Relaxed structures: WPt2

In WPt2, one W atom in 9 was replaced by Sn or Sb. All runs used one cell of 27 atoms, in which the atoms and the lattice relaxed.

WPt2 (Immm), relaxed in BEEF-vdW (VASP):
{"group": "Immm", "cell": {"a": 2.805, "b": 3.986, "c": 8.385}, "sites": [["Pt", "4i", 0, 0, 0.3369], ["W", "2a", 0, 0, 0]]}

Sn substituting for W in WPt2 (Immm), 1 in 9, relaxed in r2SCAN (our DFT code):
{"group": "Immm", "cell": {"a": 8.349, "b": 8.372, "c": 11.863}, "sites": [["Pt", "4e", 0.1585, 0.5, 0.5], ["Pt", "8m", 0.1633, 0.5, 0.1685], ["Pt", "8n", 0.1635, 0.1665, 0.5], ["Pt", "16o", 0.1646, 0.1695, 0.1679], ["Sn", "2a", 0, 0, 0], ["W", "4g", 0, 0.348, 0], ["W", "4i", 0, 0, 0.3305], ["W", "8l", 0, 0.332, 0.3347]]}

Sn substituting for W in WPt2 (Immm), 1 in 9, relaxed in PBEsol (our DFT code):
{"group": "Immm", "cell": {"a": 8.309, "b": 8.331, "c": 11.818}, "sites": [["Pt", "4e", 0.1587, 0.5, 0.5], ["Pt", "8m", 0.1634, 0.5, 0.1683], ["Pt", "8n", 0.1637, 0.1666, 0.5], ["Pt", "16o", 0.1648, 0.1694, 0.1682], ["Sn", "2a", 0, 0, 0], ["W", "4g", 0, 0.347, 0], ["W", "4i", 0, 0, 0.3309], ["W", "8l", 0, 0.3324, 0.3345]]}

Sn substituting for W in WPt2 (Immm), 1 in 9, relaxed in BEEF-vdW (VASP):
{"group": "Immm", "cell": {"a": 8.435, "b": 8.475, "c": 11.968}, "sites": [["Pt", "4e", 0.1583, 0.5, 0.5], ["Pt", "8m", 0.1633, 0.5, 0.1687], ["Pt", "8n", 0.1634, 0.1664, 0.5], ["Pt", "16o", 0.1646, 0.1697, 0.1681], ["Sn", "2a", 0, 0, 0], ["W", "4g", 0, 0.3483, 0], ["W", "4i", 0, 0, 0.3308], ["W", "8l", 0, 0.332, 0.3346]]}

Sn substituting for W in WPt2 (Immm), 1 in 9, relaxed in HSE06 (our DFT code):
{"group": "Immm", "cell": {"a": 8.314, "b": 8.351, "c": 11.826}, "sites": [["Pt", "4e", 0.1582, 0.5, 0.5], ["Pt", "8m", 0.163, 0.5, 0.1683], ["Pt", "8n", 0.1635, 0.1665, 0.5], ["Pt", "16o", 0.1647, 0.1697, 0.1677], ["Sn", "2a", 0, 0, 0], ["W", "4g", 0, 0.3481, 0], ["W", "4i", 0, 0, 0.3298], ["W", "8l", 0, 0.3314, 0.3349]]}

Sb substituting for W in WPt2 (Immm), 1 in 9, relaxed in r2SCAN (our DFT code):
{"group": "Immm", "cell": {"a": 8.336, "b": 8.365, "c": 11.907}, "sites": [["Pt", "4e", 0.1586, 0.5, 0.5], ["Pt", "8m", 0.1634, 0.5, 0.1682], ["Pt", "8n", 0.1637, 0.1667, 0.5], ["Pt", "16o", 0.165, 0.1691, 0.1685], ["Sb", "2a", 0, 0, 0], ["W", "4g", 0, 0.348, 0], ["W", "4i", 0, 0, 0.3316], ["W", "8l", 0, 0.3324, 0.3345]]}

Sb substituting for W in WPt2 (Immm), 1 in 9, relaxed in PBEsol (our DFT code):
{"group": "Immm", "cell": {"a": 8.298, "b": 8.323, "c": 11.862}, "sites": [["Pt", "4e", 0.1588, 0.5, 0.5], ["Pt", "8m", 0.1635, 0.5, 0.1679], ["Pt", "8n", 0.1638, 0.1668, 0.5], ["Pt", "16o", 0.1651, 0.1689, 0.1687], ["Sb", "2a", 0, 0, 0], ["W", "4g", 0, 0.3467, 0], ["W", "4i", 0, 0, 0.3318], ["W", "8l", 0, 0.3327, 0.3344]]}

Sb substituting for W in WPt2 (Immm), 1 in 9, relaxed in BEEF-vdW (VASP):
{"group": "Immm", "cell": {"a": 8.425, "b": 8.467, "c": 12.01}, "sites": [["Pt", "4e", 0.1584, 0.5, 0.5], ["Pt", "8m", 0.1634, 0.5, 0.1684], ["Pt", "8n", 0.1636, 0.1666, 0.5], ["Pt", "16o", 0.1649, 0.1691, 0.1686], ["Sb", "2a", 0, 0, 0], ["W", "4g", 0, 0.3482, 0], ["W", "4i", 0, 0, 0.3318], ["W", "8l", 0, 0.3323, 0.3345]]}

Sb substituting for W in WPt2 (Immm), 1 in 9, relaxed in HSE06 (our DFT code):
{"group": "Immm", "cell": {"a": 8.299, "b": 8.347, "c": 11.862}, "sites": [["Pt", "4e", 0.1584, 0.5, 0.5], ["Pt", "8m", 0.1632, 0.5, 0.1681], ["Pt", "8n", 0.1637, 0.1665, 0.5], ["Pt", "16o", 0.165, 0.1691, 0.168], ["Sb", "2a", 0, 0, 0], ["W", "4g", 0, 0.3482, 0], ["W", "4i", 0, 0, 0.331], ["W", "8l", 0, 0.3318, 0.3347]]}
